Computed properties of HgCd3Se2Te2 (Cmm2)

HgCd3Se2Te2 was derived from MgCd3Se2Te2 (Cmm2; itself made from CdSe by substitution) by replacing Mg by Hg.

Method
Structure relaxed by r2SCAN in our DFT code. Also run on that structure: the hybrid HSE06 (VASP).

Computing times, on virtual CPUs of a shared AMD EPYC server
Method | k-points | One run
r2SCAN (our DFT code) | 4×4×4 | 53 s on 1 CPU
LAK (VASP) | 4×4×4 | not given
mTASK (VASP) | 4×4×4 | not given
revPBE0 (VASP) | 2×2×2 | not given
HSE06 (VASP) | 2×2×2 | not given
One run is the wall time to compute the 8-atom cell from scratch, at fixed geometry with those k-points, plus any analysis of its bands, orbitals and charges, which differs between methods.

Spin-orbit coupling is left out of the properties listed below, though the crystal holds Hg and Te. For the thermal conductivity, force constants were fitted to randomly displaced supercells, with k-meshes of their own, for the phonons' Boltzmann equation with three-phonon, four-phonon and isotope scattering. The crystal is perfect, ordered and at its 0 K volume, and conduction and scattering by electrons are left out. With r2SCAN or PBEsol, half of about 90 measured crystals came within a fifth and nine in ten within a factor of 2, not counting the softest and most anharmonic, for which no value is given. Heat that tunnels between modes is added, by Wigner's formula. Where a gap was too narrow for Born charges, long-range dipole forces are left out, which in tests changed a value by up to about 10%. A random alloy can conduct several times less than an ordered one, and tens of times less if its masses differ widely. A learned potential lacks long-range dipole forces, and is typically 10 to 25% from DFT.

Properties
Property | Method and value
Band gap (eV) | r2SCAN gives 0.51, HSE06 gives 0.94
Formation energy (eV/atom) | r2SCAN gives −0.539
Volume per atom (Å³) | r2SCAN gives 32.07
Mean lattice thermal conductivity at 300 K (W/(m K)) | r2SCAN gives 1.25

In r2SCAN the gap is direct; the valence edge is mainly Te p and Se p. revPBE0 typically makes a semiconductor's gap 0.6 eV too wide. The hybrid revPBE0 in the program VASP disagrees on the band gap, giving 1.64 eV. LDA in the program GPAW disagrees on the band gap, giving 0.02 eV.

Stability
At 0 K, r2SCAN finds no imaginary vibration at the zone centre.

Structure
The crystal is orthorhombic (Cmm2). Its primitive cell in JSON:
{"lattice_angstrom": [[4.4998, -4.5008, 0.0], [4.4998, 4.5008, 0.0], [0.0, 0.0, 6.3332]], "species": ["Hg", "Se", "Se", "Cd", "Cd", "Cd", "Te", "Te"], "fractional": [[0.5, 0.5, 0.4992], [0.7478, 0.7478, 0.2476], [0.2522, 0.2522, 0.2476], [0.0, 0.5, 0.018], [0.5, 0.0, 0.018], [0.0, 0.0, 0.4696], [0.7558, 0.2442, 0.75], [0.2442, 0.7558, 0.75]]}